Orthorhombic Hf2ZrTiIr8Zn4 from first principles

This crystal was derived from HfTiIr4Zn2 (P4/mmm) by rearranging the Zn and Hf atoms into a pattern of space group I-4m2, then replacing 50% of the Ti by Zr in an ordered pattern.

How was it computed?
The geometry is from r2SCAN (VASP, 450 eV cutoff) under symmetry constraints. Values from PBEsol (GPAW) and the machine-learned potential MACE-MPA-0 follow a separate relaxation.

Computing times, on virtual CPUs of a shared AMD EPYC server
Method | k-points | One run
r2SCAN (VASP) | 5×5×5 | not given
r2SCAN (GPAW) | 5×5×5 | 54 min on 8 CPUs
PBEsol (GPAW) | 5×5×5 | 7.3 min on 8 CPUs
TM (VASP) | 5×5×5 | not given
MACE-MPA-0 | n/a | under 1 s on 1 CPU
One run is the wall time to compute the 16-atom cell from scratch, at fixed geometry with those k-points, plus any analysis of its bands, orbitals and charges, which differs between methods.

The density of states is a broadened average over interpolated bands, and can be 20% or more from the value at the Fermi level itself.

What does the calculation predict?
Property | Method and value
Formation energy (eV/atom) | r2SCAN gives −0.720, PBEsol gives −0.592, MACE-MPA-0 gives −0.636
Volume per atom (Å³) | r2SCAN gives 15.21, PBEsol gives 14.95, MACE-MPA-0 gives 15.34
Bulk modulus (GPa) | MACE-MPA-0 gives 172
Density of states within 0.4 eV of E_F (states/eV per atom) | r2SCAN gives 0.33, PBEsol gives 0.34

It has no band gap in r2SCAN.

What is known of its stability?
At 0 K, MACE-MPA-0 finds no imaginary vibration in a supercell of 64 atoms. Its r2SCAN energy of mixing from HfTiIr4Zn2 and HfZrIr4Zn2 in the I-4m2 structure is +3 meV/atom.

Where are the atoms?
The crystal is orthorhombic (Imm2). Its primitive cell in extended XYZ format, in Å:
16
Lattice="-6.1559 0 0 0 -6.1067 0 3.0779 3.0533 6.4739" pbc="T T T"
Zr 0 -3.053 3.232
Ti -3.078 0 3.205
Zn 0 0 3.238
Zn 0 -3.053 0.063
Zn -3.078 -3.053 6.393
Zn -3.078 -3.053 0.078
Hf -3.078 -3.053 3.25
Hf 0 -3.053 6.44
Ir -1.538 -4.624 1.6
Ir -4.618 -1.483 1.6
Ir -1.561 1.455 4.873
Ir 1.561 -1.455 4.873
Ir -4.618 -4.624 1.6
Ir -1.538 -1.483 1.6
Ir 1.561 1.455 4.873
Ir -1.561 -1.455 4.873